Relaxed structures: InAlPAs

Biaxial strain was applied to InAlPAs in the (001) plane. Positive strain is tensile. Indices refer to the conventional cell of the ordered crystal (Pmm2). On the tetragonal axes of the simpler crystal in which P and As aren't told apart, (001) is of the type {001}. The atoms and the rest of the lattice relaxed, so that the only stress is the imposed one.

InAlPAs (Pmm2), relaxed in RPBE (VASP):
{"group": "Pmm2", "cell": {"a": 4.139, "b": 4.17, "c": 5.9}, "sites": [["Al", "1c", 0.5, 0, 0.7415], ["As", "1d", 0.5, 0.5, 0.9767], ["In", "1b", 0, 0.5, 0.2593], ["P", "1a", 0, 0, 0.5224]]}

InAlPAs (Pmm2), -0.5% biaxial strain in the (001) plane, relaxed in PBEsol (Quantum ESPRESSO):
{"group": "Pmm2", "cell": {"a": 4.045, "b": 4.071, "c": 5.8}, "sites": [["Al", "1c", 0.5, 0, 0.7418], ["As", "1d", 0.5, 0.5, 0.9784], ["In", "1b", 0, 0.5, 0.2592], ["P", "1a", 0, 0, 0.5207]]}

InAlPAs (Pmm2), -0.5% biaxial strain in the (001) plane, relaxed in RPBE (VASP):
{"group": "Pmm2", "cell": {"a": 4.118, "b": 4.149, "c": 5.929}, "sites": [["Al", "1c", 0.5, 0, 0.7416], ["As", "1d", 0.5, 0.5, 0.9769], ["In", "1b", 0, 0.5, 0.2592], ["P", "1a", 0, 0, 0.5223]]}

InAlPAs (Pmm2), -0.5% biaxial strain in the (001) plane, relaxed in r2SCAN+D4 (VASP):
{"group": "Pmm2", "cell": {"a": 4.037, "b": 4.065, "c": 5.802}, "sites": [["Al", "1c", 0.5, 0, 0.7423], ["As", "1d", 0.5, 0.5, 0.9774], ["In", "1b", 0, 0.5, 0.2587], ["P", "1a", 0, 0, 0.5216]]}

InAlPAs (Pmm2), -1% biaxial strain in the (001) plane, relaxed in PBEsol (Quantum ESPRESSO):
{"group": "Pmm2", "cell": {"a": 4.025, "b": 4.051, "c": 5.831}, "sites": [["Al", "1c", 0.5, 0, 0.7418], ["As", "1d", 0.5, 0.5, 0.9785], ["In", "1b", 0, 0.5, 0.2591], ["P", "1a", 0, 0, 0.5206]]}

InAlPAs (Pmm2), -1% biaxial strain in the (001) plane, relaxed in RPBE (VASP):
{"group": "Pmm2", "cell": {"a": 4.098, "b": 4.128, "c": 5.957}, "sites": [["Al", "1c", 0.5, 0, 0.7416], ["As", "1d", 0.5, 0.5, 0.977], ["In", "1b", 0, 0.5, 0.2592], ["P", "1a", 0, 0, 0.5222]]}

InAlPAs (Pmm2), -1% biaxial strain in the (001) plane, relaxed in r2SCAN+D4 (VASP):
{"group": "Pmm2", "cell": {"a": 4.017, "b": 4.044, "c": 5.833}, "sites": [["Al", "1c", 0.5, 0, 0.7423], ["As", "1d", 0.5, 0.5, 0.9776], ["In", "1b", 0, 0.5, 0.2586], ["P", "1a", 0, 0, 0.5215]]}

InAlPAs (Pmm2), -1.5% biaxial strain in the (001) plane, relaxed in RPBE (VASP):
{"group": "Pmm2", "cell": {"a": 4.077, "b": 4.107, "c": 5.985}, "sites": [["Al", "1c", 0.5, 0, 0.7416], ["As", "1d", 0.5, 0.5, 0.9771], ["In", "1b", 0, 0.5, 0.2592], ["P", "1a", 0, 0, 0.5221]]}

InAlPAs (Pmm2), -1.5% biaxial strain in the (001) plane, relaxed in r2SCAN+D4 (VASP):
{"group": "Pmm2", "cell": {"a": 3.997, "b": 4.024, "c": 5.863}, "sites": [["Al", "1c", 0.5, 0, 0.7424], ["As", "1d", 0.5, 0.5, 0.9777], ["In", "1b", 0, 0.5, 0.2586], ["P", "1a", 0, 0, 0.5214]]}

InAlPAs (Pmm2), -1.5% biaxial strain in the (001) plane, other dimensions held, relaxed in PBEsol (Quantum ESPRESSO):
{"group": "Pmm2", "cell": {"a": 4.004, "b": 4.03, "c": 5.769}, "sites": [["Al", "1c", 0.5, 0, 0.7417], ["As", "1d", 0.5, 0.5, 0.9781], ["In", "1b", 0, 0.5, 0.2593], ["P", "1a", 0, 0, 0.5209]]}

InAlPAs (Pmm2), -1.5% biaxial strain in the (001) plane, other dimensions held, relaxed in RPBE (VASP):
{"group": "Pmm2", "cell": {"a": 4.077, "b": 4.107, "c": 5.9}, "sites": [["Al", "1c", 0.5, 0, 0.7416], ["As", "1d", 0.5, 0.5, 0.9767], ["In", "1b", 0, 0.5, 0.2593], ["P", "1a", 0, 0, 0.5224]]}

InAlPAs (Pmm2), -1.5% biaxial strain in the (001) plane, other dimensions held, relaxed in r2SCAN+D4 (VASP):
{"group": "Pmm2", "cell": {"a": 3.997, "b": 4.024, "c": 5.772}, "sites": [["Al", "1c", 0.5, 0, 0.7423], ["As", "1d", 0.5, 0.5, 0.9772], ["In", "1b", 0, 0.5, 0.2588], ["P", "1a", 0, 0, 0.5217]]}
